Crystal record: Al3BiTe2 (I4/mmm)

Al3BiTe2 was derived from In3BiTe2 (I4/mmm) by replacing In by Al.

VASP relaxed the cell in r2SCAN, with PBE PAW potentials (Al, Te, Bi_d), a 450 eV cutoff, Gaussian smearing of 0.1 eV. A copy was also relaxed with PBEsol (GPAW), the machine-learned potential MACE-MPA-0 and LAK (VASP).

Computing times, on virtual CPUs of a shared Intel Xeon server
Method | k-points | One run
r2SCAN (VASP) | 9×9×9 | not given
r2SCAN (GPAW) | 9×9×9 | 11 min on 8 CPUs
PBEsol (GPAW) | 9×9×9 | 3.3 min on 6 CPUs
LAK (VASP) | 9×9×9 | not given
HSE06 (VASP) | 8×8×8 | not given
MACE-MPA-0 | n/a | under 1 s on 1 CPU
One run is the wall time to compute the 6-atom cell from scratch, at fixed geometry with those k-points, plus any analysis of its bands, orbitals and charges, which differs between methods. HSE06 (VASP) takes its exact exchange from every second k-point along each axis.

The density of states is a broadened average over interpolated bands, and can be 20% or more from the value at the Fermi level itself.

data_Al3BiTe2
_symmetry_space_group_name_H-M 'I4/mmm'
_symmetry_Int_Tables_number 139
_cell_length_a 4.16
_cell_length_b 4.16
_cell_length_c 17.499
_cell_angle_alpha 90
_cell_angle_beta 90
_cell_angle_gamma 90
loop_
_atom_site_label
_atom_site_fract_x
_atom_site_fract_y
_atom_site_fract_z
Al1 0 0 0.5
Al2 0 0 0.1667
Te1 0 0 0.3304
Bi1 0 0 0

Formation energy (eV/atom): r2SCAN gives −0.094, PBEsol gives −0.111, MACE-MPA-0 gives −0.101, LAK gives 0.100
Volume per atom (Å³): r2SCAN gives 25.24, PBEsol gives 24.61, MACE-MPA-0 gives 25.55, LAK gives 26.33
Bulk modulus (GPa): MACE-MPA-0 gives 44
Density of states at E_F (states/eV per atom): r2SCAN gives 0.30, PBEsol gives 0.32, LAK gives 0.32

It has no band gap in r2SCAN. It has none in HSE06 either.

At 0 K, MACE-MPA-0 finds a vibration that is very soft or unstable.